Relaxed structures: Fe7Co5Ni2

Biaxial strain was applied to Fe7Co5Ni2 in the (001) plane. Positive strain is tensile. Indices refer to the conventional cell of the ordered crystal (P2/m). On the cubic axes of the simpler crystal in which Co and Ni aren't told apart, (001) is of the type {210}. The atoms and the rest of the lattice relaxed, so that the only stress is the imposed one.

Fe7Co5Ni2 (P2/m), spin-polarized, relaxed in PBEsol (VASP):
{"group": "P2/m", "cell": {"a": 6.369, "b": 2.798, "c": 8.657, "beta": 95.95}, "sites": [["Co", "1h", 0.5, 0.5, 0.5], ["Co", "2n", 0.076, 0.5, 0.3536], ["Co", "2n", 0.3496, 0.5, 0.7889], ["Fe", "1d", 0.5, 0, 0], ["Fe", "2m", 0.0669, 0, 0.864], ["Fe", "2m", 0.2097, 0, 0.5725], ["Fe", "2m", 0.3669, 0, 0.2891], ["Ni", "2n", 0.2275, 0.5, 0.0787]]}

Fe7Co5Ni2 (P2/m), -1% biaxial strain in the (001) plane, spin-polarized, relaxed in PBEsol (VASP):
{"group": "P2/m", "cell": {"a": 6.308, "b": 2.769, "c": 8.779, "beta": 96.68}, "sites": [["Co", "1h", 0.5, 0.5, 0.5], ["Co", "2n", 0.0749, 0.5, 0.3538], ["Co", "2n", 0.3518, 0.5, 0.7884], ["Fe", "1d", 0.5, 0, 0], ["Fe", "2m", 0.0693, 0, 0.8625], ["Fe", "2m", 0.2106, 0, 0.5721], ["Fe", "2m", 0.3655, 0, 0.2895], ["Ni", "2n", 0.2246, 0.5, 0.0789]]}

Fe7Co5Ni2 (P2/m), +1% biaxial strain in the (001) plane, spin-polarized, relaxed in PBEsol (VASP):
{"group": "P2/m", "cell": {"a": 6.435, "b": 2.825, "c": 8.551, "beta": 95.41}, "sites": [["Co", "1h", 0.5, 0.5, 0.5], ["Co", "2n", 0.0768, 0.5, 0.3537], ["Co", "2n", 0.3489, 0.5, 0.7894], ["Fe", "1d", 0.5, 0, 0], ["Fe", "2m", 0.0658, 0, 0.8641], ["Fe", "2m", 0.2095, 0, 0.5732], ["Fe", "2m", 0.3673, 0, 0.2887], ["Ni", "2n", 0.2274, 0.5, 0.0776]]}

Fe7Co5Ni2 (P2/m), +2% biaxial strain in the (001) plane, spin-polarized, relaxed in PBEsol (VASP):
{"group": "P2/m", "cell": {"a": 6.499, "b": 2.853, "c": 8.462, "beta": 95.07}, "sites": [["Co", "1h", 0.5, 0.5, 0.5], ["Co", "2n", 0.0773, 0.5, 0.3538], ["Co", "2n", 0.3483, 0.5, 0.7895], ["Fe", "1d", 0.5, 0, 0], ["Fe", "2m", 0.0652, 0, 0.864], ["Fe", "2m", 0.2094, 0, 0.5734], ["Fe", "2m", 0.3675, 0, 0.2882], ["Ni", "2n", 0.2273, 0.5, 0.0769]]}

Fe7Co5Ni2 (P2/m), +2% biaxial strain in the (001) plane, other dimensions held, spin-polarized, relaxed in PBEsol (VASP):
{"group": "P2/m", "cell": {"a": 6.499, "b": 2.853, "c": 8.653, "beta": 95.99}, "sites": [["Co", "1h", 0.5, 0.5, 0.5], ["Co", "2n", 0.0767, 0.5, 0.3537], ["Co", "2n", 0.3493, 0.5, 0.7893], ["Fe", "1d", 0.5, 0, 0], ["Fe", "2m", 0.0657, 0, 0.8642], ["Fe", "2m", 0.2094, 0, 0.5732], ["Fe", "2m", 0.3669, 0, 0.289], ["Ni", "2n", 0.2287, 0.5, 0.0777]]}
